Crystal record: Hf2WVO8 (C2/m)

The starting structure is that of VO2 (P4_2/mnm), with 1/2 of the V replaced by Hf and 1/4 of the V replaced by W in one ordered arrangement.

We optimised the atoms and lattice with plane-wave PBE in VASP, keeping the symmetry. For comparison we relaxed it with the machine-learned potential MACE-MPA-0.

Computing times, on virtual CPUs of a shared server
Method | k-points | One run
PBE (VASP) | 6×6×7 | 5.3 min on 6 CPUs
MACE-MPA-0 | n/a | under 1 s on 1 CPU
One run is the wall time to compute the 12-atom cell from scratch, at fixed geometry with those k-points, plus any analysis of its bands, orbitals and charges, which differs between methods.

PBE often misses the gap of magnetic compounds like this one. The density of states is a broadened average over interpolated bands, and can be 20% or more from the value at the Fermi level itself. The spins were started parallel, and another order may lie lower.

data_Hf2WVO8
_symmetry_space_group_name_H-M 'C2/m'
_symmetry_Int_Tables_number 12
_cell_length_a 9.606
_cell_length_b 6.269
_cell_length_c 4.802
_cell_angle_alpha 90
_cell_angle_beta 90.65
_cell_angle_gamma 90
loop_
_atom_site_label
_atom_site_fract_x
_atom_site_fract_y
_atom_site_fract_z
O1 0.1491 0 0.308
O2 0.6515 0 0.29
O3 0.4056 0.2326 0.1918
V1 0 0 0
Hf1 0.25 0.25 0.5
W1 0 0.5 0

Property | Method and value
Formation energy (eV/atom) | PBE gives −2.774
Spin moment per atom (μB) | PBE gives 0.25
Volume per atom (Å³) | PBE gives 12.05, MACE-MPA-0 gives 12.28
Density of states within 0.4 eV of E_F (states/eV per atom) | PBE gives 0.44

It has no band gap in PBE, and the states at the Fermi level are mainly V d and W d.

At 0 K, MACE-MPA-0 finds it unstable, with imaginary vibration at the zone centre (down to 96i cm⁻¹).